Crystal record: Sn4O (Pm-3m)

This crystal was modelled from Zr4O (Pm-3m) by replacing Zr by Sn.

How was it computed?
Our DFT code relaxed the cell in r2SCAN, with our DFT code's soft PAW datasets, plane waves to 500 eV, Gaussian smearing of 0.1 eV. A copy was also relaxed with the hybrid HSE06 (our DFT code), PBEsol (our DFT code) and the machine-learned potential MACE-MPA-0.

Computing times, on virtual CPUs of a shared AMD EPYC server
Method | k-points | One run
r2SCAN (our DFT code) | 10×10×10 | 32 s on 1 CPU
r2SCAN (VASP) | 10×10×10 | not given
PBEsol (our DFT code) | 10×10×10 | 19 s on 1 CPU
TM (VASP) | 10×10×10 | not given
r2SCAN+rVV10 (our DFT code) | 10×10×10 | 18 s on 1 CPU
HSE06 (our DFT code) | 8×8×8 | 31 s on 6 CPUs
MACE-MPA-0 | n/a | under 1 s on 1 CPU
One run is the wall time to compute the 5-atom cell from scratch, at fixed geometry with those k-points, plus any analysis of its bands, orbitals and charges, which differs between methods.

A machine-learned potential finds that this structure, once disturbed, distorts and gains at least 58 meV per atom. HSE06 tends to make a metal's bands too wide and its moments too large, so a GGA is often nearer to measurement. The density of states is a broadened average over interpolated bands, and can be 20% or more from the value at the Fermi level itself.

Where are the atoms?
data_Sn4O
_symmetry_space_group_name_H-M 'Pm-3m'
_symmetry_Int_Tables_number 221
_cell_length_a 4.881
_cell_length_b 4.881
_cell_length_c 4.881
_cell_angle_alpha 90
_cell_angle_beta 90
_cell_angle_gamma 90
loop_
_atom_site_label
_atom_site_fract_x
_atom_site_fract_y
_atom_site_fract_z
O1 0.5 0.5 0.5
Sn1 0 0 0
Sn2 0 0.5 0.5

What does the calculation predict?
Property | r2SCAN | HSE06 | PBEsol | MACE-MPA-0
Formation energy (eV/atom) | −0.126 | −0.095 | −0.325 | −0.337
Volume per atom (Å³) | 23.26 | 23.14 | 22.72 | 23.09
Bulk modulus (GPa) | n/a | 64 | 66 | 67
Density of states at E_F (states/eV per atom) | 0.30 | 0.30 | 0.30 | n/a
Shear modulus (GPa) | n/a | 15 | n/a | 12
Debye temperature from elasticity (K) | n/a | 173 | n/a | 152

It has no band gap in r2SCAN, and the states at the Fermi level are mainly Sn p. It has none in HSE06 either.

What is known of its stability?
At 0 K, r2SCAN finds it unstable, with imaginary vibration at the zone centre (down to 206i cm⁻¹).